Relaxed structures: Ge3Si5

In Ge3Si5, one Si atom in 20 (site 4 of 5) was replaced by B, Al or P. All runs used one cell of 32 atoms, in which the atoms and the lattice relaxed.

Ge3Si5 (Pm), relaxed in PBEsol (GPAW):
{"group": "Pm", "cell": {"a": 6.766, "b": 3.907, "c": 6.77, "beta": 109.43}, "sites": [["Ge", "1a", 0.3735, 0, 0.1203], ["Ge", "1a", 0.7545, 0, 0.2517], ["Ge", "1b", 0.2471, 0.5, 0.2532], ["Si", "1a", 0.2483, 0, 0.7454], ["Si", "1a", 0.8765, 0, 0.6295], ["Si", "1b", 0.3766, 0.5, 0.6297], ["Si", "1b", 0.7501, 0.5, 0.7499], ["Si", "1b", 0.8734, 0.5, 0.1203]]}

B substituting for Si (site 4 of 5) in Ge3Si5 (Pm), 1 in 20, relaxed in PBEsol (GPAW):
32
Lattice="4.4565 0 6.3418 -6.6896 7.7181 0.0034 -6.6896 -7.7181 0.0034" pbc="T T T"
Si -7.785 -5.789 0.496
Ge -4.443 -0.007 0.747
Ge -4.443 3.866 0.747
Ge -4.458 -3.885 0.753
Si -7.827 -1.899 0.768
Ge -11.147 0.026 0.757
Si -7.822 1.93 0.763
Si -7.827 5.758 0.768
Ge -8.848 -3.908 1.558
Ge -5.605 -1.938 1.619
Ge -2.159 0.049 1.554
Ge -5.602 1.93 1.615
Ge -5.605 5.797 1.619
Ge -5.65 -5.789 1.653
Ge -2.224 -3.882 1.692
Ge -8.914 0.023 1.695
Si 1.096 -1.955 4.005
Si -5.594 -1.904 4.008
Si -2.186 0.004 3.962
Si -5.588 1.93 4.004
Si -2.186 3.855 3.962
Si -5.325 -5.789 4.069
Si -2.38 -4.069 4.102
Si -9.07 0.21 4.105
Si -6.629 -3.903 4.714
Si -0.084 -3.882 4.719
Si -3.331 -1.953 4.748
Si -6.774 0.023 4.722
Si 0.06 0.044 4.711
Si -3.336 1.93 4.75
Si -3.331 5.812 4.748
B -3.349 -5.789 4.765

Al substituting for Si (site 4 of 5) in Ge3Si5 (Pm), 1 in 20, relaxed in PBEsol (GPAW):
32
Lattice="4.4928 0 6.3779 -6.7811 7.8473 0.0297 -6.7811 -7.8473 0.0297" pbc="T T T"
Ge -4.521 -3.929 0.782
Si -7.915 -1.988 0.783
Ge -11.302 0.005 0.812
Ge -4.528 -0.005 0.791
Si -7.925 1.962 0.804
Si -1.176 1.962 0.818
Ge -4.528 3.929 0.791
Si -7.915 5.911 0.783
Ge -5.683 -1.971 1.649
Ge -8.999 -0.025 1.634
Ge -5.681 1.962 1.648
Ge -8.999 3.949 1.634
Ge -5.683 5.895 1.649
Ge -5.692 -5.885 1.653
Ge -2.24 -0.001 1.661
Ge -2.24 3.925 1.661
Si -2.232 -3.878 4.007
Si 1.129 -1.938 4.029
Si -9.014 -0.045 4.036
Si 1.038 1.962 4.035
Si -5.652 -1.985 4.058
Si -2.319 -0.011 4.071
Si -5.676 1.962 4.06
Si -2.319 3.935 4.071
Al -3.384 -5.885 4.778
Si -3.394 -1.983 4.801
Si -6.777 -0.026 4.785
Si -0.052 -0.002 4.763
Si -3.414 1.962 4.815
Si -6.777 3.95 4.785
Si -0.052 3.925 4.763
Si -3.394 5.907 4.801

P substituting for Si (site 4 of 5) in Ge3Si5 (Pm), 1 in 20, relaxed in PBEsol (GPAW):
32
Lattice="4.5284 0 6.3903 -6.7447 7.8075 -0.0339 -6.7447 -7.8075 -0.0339" pbc="T T T"
Si -7.846 -5.856 0.725
Ge -4.49 -3.892 0.739
Si -7.866 -1.933 0.742
Ge -11.234 -0.012 0.705
Ge -4.493 0.004 0.737
Si -7.862 1.952 0.726
Ge -4.493 3.9 0.737
Si -7.866 5.836 0.742
Ge -8.959 -3.898 1.535
Ge -5.618 -5.856 1.562
Ge -5.643 -1.945 1.582
Ge -8.973 0.02 1.578
Ge -2.214 -0.005 1.569
Ge -5.644 1.952 1.583
Ge -8.973 3.884 1.578
Ge -5.643 5.848 1.582
Si -2.245 -3.906 4.025
Si 1.135 -1.97 4.01
Si -5.61 -1.933 3.976
Si -8.99 0.002 3.991
Si -2.203 0.012 3.983
Si -5.591 1.952 3.978
Si 1.15 1.952 3.994
Si -2.203 3.892 3.983
Si -6.702 -3.898 4.708
Si -6.733 0.021 4.715
Si 0.043 -0.006 4.742
Si -6.733 3.883 4.715
P -3.355 -5.856 4.773
Si -3.362 -1.934 4.77
Si -3.343 1.952 4.756
Si -3.362 5.838 4.77
